Relaxed structures: Hf2SnGeO8

In Hf2SnGeO8, every Sn atom was replaced by Ti or Pb. Each began in the structure of Hf2SnGeO8, and the atoms and the lattice relaxed within its symmetry.

Hf2SnGeO8 (Cmm2), relaxed in r2SCAN:
{"group": "Cmm2", "cell": {"a": 6.656, "b": 6.665, "c": 6.282}, "sites": [["Ge", "2b", 0, 0.5, 0.252], ["Hf", "2a", 0, 0, 0.0078], ["Hf", "2b", 0, 0.5, 0.7511], ["O", "4d", 0.1877, 0.5, 0.0205], ["O", "4d", 0.1894, 0.5, 0.4835], ["O", "4e", 0, 0.1919, 0.7465], ["O", "4e", 0, 0.2121, 0.2486], ["Sn", "2a", 0, 0, 0.4909]]}

Hf2TiGeO8 (Cmm2), relaxed in r2SCAN:
{"group": "Cmm2", "cell": {"a": 6.603, "b": 6.608, "c": 6.154}, "sites": [["Ge", "2b", 0, 0.5, 0.2549], ["Hf", "2a", 0, 0, 0.0054], ["Hf", "2b", 0, 0.5, 0.7439], ["O", "4d", 0.1872, 0.5, 0.0212], ["O", "4d", 0.1972, 0.5, 0.4815], ["O", "4e", 0, 0.1895, 0.7375], ["O", "4e", 0, 0.2047, 0.2624], ["Ti", "2a", 0, 0, 0.4906]]}

Hf2TiGeO8 (Cmm2), relaxed in PBEsol:
{"group": "Cmm2", "cell": {"a": 6.603, "b": 6.608, "c": 6.143}, "sites": [["Ge", "2b", 0, 0.5, 0.2552], ["Hf", "2a", 0, 0, 0.0043], ["Hf", "2b", 0, 0.5, 0.744], ["O", "4d", 0.1877, 0.5, 0.0204], ["O", "4d", 0.1979, 0.5, 0.4827], ["O", "4e", 0, 0.1897, 0.7372], ["O", "4e", 0, 0.2035, 0.2626], ["Ti", "2a", 0, 0, 0.4905]]}

Hf2PbGeO8 (Cmm2), relaxed in PBEsol:
{"group": "Cmm2", "cell": {"a": 6.734, "b": 6.75, "c": 6.379}, "sites": [["Ge", "2b", 0, 0.5, 0.2472], ["Hf", "2a", 0, 0, 0.0091], ["Hf", "2b", 0, 0.5, 0.7572], ["O", "4d", 0.1801, 0.5, 0.4846], ["O", "4d", 0.1892, 0.5, 0.0181], ["O", "4e", 0, 0.1956, 0.7594], ["O", "4e", 0, 0.2182, 0.2357], ["Pb", "2a", 0, 0, 0.4911]]}

Hf2PbGeO8 (Cmm2), held on the lattice of Hf2SnGeO8, relaxed in r2SCAN:
{"group": "Cmm2", "cell": {"a": 6.656, "b": 6.665, "c": 6.283}, "sites": [["Ge", "2b", 0, 0.5, 0.248], ["Hf", "2a", 0, 0, 0.0091], ["Hf", "2b", 0, 0.5, 0.7563], ["O", "4d", 0.182, 0.5, 0.4831], ["O", "4d", 0.1895, 0.5, 0.0201], ["O", "4e", 0, 0.1957, 0.7574], ["O", "4e", 0, 0.2197, 0.2378], ["Pb", "2a", 0, 0, 0.49]]}

Hf2PbGeO8 (Cmm2), held on the lattice of Hf2SnGeO8, relaxed in PBEsol:
{"group": "Cmm2", "cell": {"a": 6.657, "b": 6.671, "c": 6.287}, "sites": [["Ge", "2b", 0, 0.5, 0.248], ["Hf", "2a", 0, 0, 0.0087], ["Hf", "2b", 0, 0.5, 0.7573], ["O", "4d", 0.1814, 0.5, 0.4845], ["O", "4d", 0.1899, 0.5, 0.0192], ["O", "4e", 0, 0.1958, 0.758], ["O", "4e", 0, 0.2194, 0.2363], ["Pb", "2a", 0, 0, 0.4901]]}
